Relaxed structures: CoPt2Cu3

In CoPt2Cu3, every Co atom was replaced by Ni or Ir. Each began in the structure of CoPt2Cu3, and the atoms and the lattice relaxed within its symmetry.

CoPt2Cu3 (Pmmm), spin-polarized, relaxed in r2SCAN (our DFT code):
{"group": "Pmmm", "cell": {"a": 2.697, "b": 3.581, "c": 7.978}, "sites": [["Co", "1h", 0.5, 0.5, 0.5], ["Cu", "1a", 0, 0, 0], ["Cu", "2t", 0.5, 0.5, 0.1549], ["Pt", "2q", 0, 0, 0.3263]]}

CoPt2Cu3 (Pmmm), spin-polarized, relaxed in OFR2 (VASP):
{"group": "Pmmm", "cell": {"a": 2.681, "b": 3.563, "c": 7.93}, "sites": [["Co", "1h", 0.5, 0.5, 0.5], ["Cu", "1a", 0, 0, 0], ["Cu", "2t", 0.5, 0.5, 0.1559], ["Pt", "2q", 0, 0, 0.3275]]}

CoPt2Cu3 (Pmmm), spin-polarized, relaxed in HSE06 (our DFT code):
{"group": "Pmmm", "cell": {"a": 2.754, "b": 3.573, "c": 8.114}, "sites": [["Co", "1h", 0.5, 0.5, 0.5], ["Cu", "1a", 0, 0, 0], ["Cu", "2t", 0.5, 0.5, 0.1553], ["Pt", "2q", 0, 0, 0.3246]]}

CoPt2Cu3 (Pmmm), spin-polarized, relaxed in HSE12s (our DFT code):
{"group": "Pmmm", "cell": {"a": 2.77, "b": 3.585, "c": 8.145}, "sites": [["Co", "1h", 0.5, 0.5, 0.5], ["Cu", "1a", 0, 0, 0], ["Cu", "2t", 0.5, 0.5, 0.1556], ["Pt", "2q", 0, 0, 0.3238]]}

NiPt2Cu3 (Pmmm), spin-polarized, relaxed in r2SCAN (our DFT code):
{"group": "Pmmm", "cell": {"a": 2.714, "b": 3.516, "c": 8.005}, "sites": [["Cu", "1a", 0, 0, 0], ["Cu", "2t", 0.5, 0.5, 0.156], ["Ni", "1h", 0.5, 0.5, 0.5], ["Pt", "2q", 0, 0, 0.3273]]}

NiPt2Cu3 (Pmmm), spin-polarized, relaxed in OFR2 (VASP):
{"group": "Pmmm", "cell": {"a": 2.686, "b": 3.532, "c": 7.945}, "sites": [["Cu", "1a", 0, 0, 0], ["Cu", "2t", 0.5, 0.5, 0.1567], ["Ni", "1h", 0.5, 0.5, 0.5], ["Pt", "2q", 0, 0, 0.3274]]}

NiPt2Cu3 (Pmmm), spin-polarized, relaxed in HSE12s (our DFT code) (doubtful):
{"group": "Pmmm", "cell": {"a": 2.766, "b": 3.556, "c": 8.12}, "sites": [["Cu", "1a", 0, 0, 0], ["Cu", "2t", 0.5, 0.5, 0.1565], ["Ni", "1h", 0.5, 0.5, 0.5], ["Pt", "2q", 0, 0, 0.3267]]}

IrPt2Cu3 (Pmmm), relaxed in r2SCAN (our DFT code):
{"group": "Pmmm", "cell": {"a": 2.701, "b": 3.756, "c": 7.92}, "sites": [["Cu", "1a", 0, 0, 0], ["Cu", "2t", 0.5, 0.5, 0.1556], ["Ir", "1h", 0.5, 0.5, 0.5], ["Pt", "2q", 0, 0, 0.3208]]}

IrPt2Cu3 (Pmmm), relaxed in OFR2 (VASP):
{"group": "Pmmm", "cell": {"a": 2.692, "b": 3.743, "c": 7.894}, "sites": [["Cu", "1a", 0, 0, 0], ["Cu", "2t", 0.5, 0.5, 0.1556], ["Ir", "1h", 0.5, 0.5, 0.5], ["Pt", "2q", 0, 0, 0.3207]]}

IrPt2Cu3 (Pmmm), relaxed in HSE06 (our DFT code):
{"group": "Pmmm", "cell": {"a": 2.704, "b": 3.763, "c": 7.959}, "sites": [["Cu", "1a", 0, 0, 0], ["Cu", "2t", 0.5, 0.5, 0.1584], ["Ir", "1h", 0.5, 0.5, 0.5], ["Pt", "2q", 0, 0, 0.3242]]}

IrPt2Cu3 (Pmmm), relaxed in HSE12s (our DFT code):
{"group": "Pmmm", "cell": {"a": 2.703, "b": 3.76, "c": 7.964}, "sites": [["Cu", "1a", 0, 0, 0], ["Cu", "2t", 0.5, 0.5, 0.1593], ["Ir", "1h", 0.5, 0.5, 0.5], ["Pt", "2q", 0, 0, 0.3249]]}

IrPt2Cu3 (Pmmm), held on the lattice of CoPt2Cu3, relaxed in PBEsol (our DFT code):
{"group": "Pmmm", "cell": {"a": 2.677, "b": 3.561, "c": 7.908}, "sites": [["Cu", "1a", 0, 0, 0], ["Cu", "2t", 0.5, 0.5, 0.1525], ["Ir", "1h", 0.5, 0.5, 0.5], ["Pt", "2q", 0, 0, 0.3178]]}

IrPt2Cu3 (Pmmm), held on the lattice of CoPt2Cu3, relaxed in r2SCAN (our DFT code):
{"group": "Pmmm", "cell": {"a": 2.698, "b": 3.581, "c": 7.978}, "sites": [["Cu", "1a", 0, 0, 0], ["Cu", "2t", 0.5, 0.5, 0.1523], ["Ir", "1h", 0.5, 0.5, 0.5], ["Pt", "2q", 0, 0, 0.3175]]}

IrPt2Cu3 (Pmmm), held on the lattice of CoPt2Cu3, relaxed in OFR2 (VASP):
{"group": "Pmmm", "cell": {"a": 2.681, "b": 3.563, "c": 7.929}, "sites": [["Cu", "1a", 0, 0, 0], ["Cu", "2t", 0.5, 0.5, 0.152], ["Ir", "1h", 0.5, 0.5, 0.5], ["Pt", "2q", 0, 0, 0.317]]}

IrPt2Cu3 (Pmmm), held on the lattice of CoPt2Cu3, relaxed in HSE12s (our DFT code):
{"group": "Pmmm", "cell": {"a": 2.77, "b": 3.586, "c": 8.145}, "sites": [["Cu", "1a", 0, 0, 0], ["Cu", "2t", 0.5, 0.5, 0.1577], ["Ir", "1h", 0.5, 0.5, 0.5], ["Pt", "2q", 0, 0, 0.3237]]}
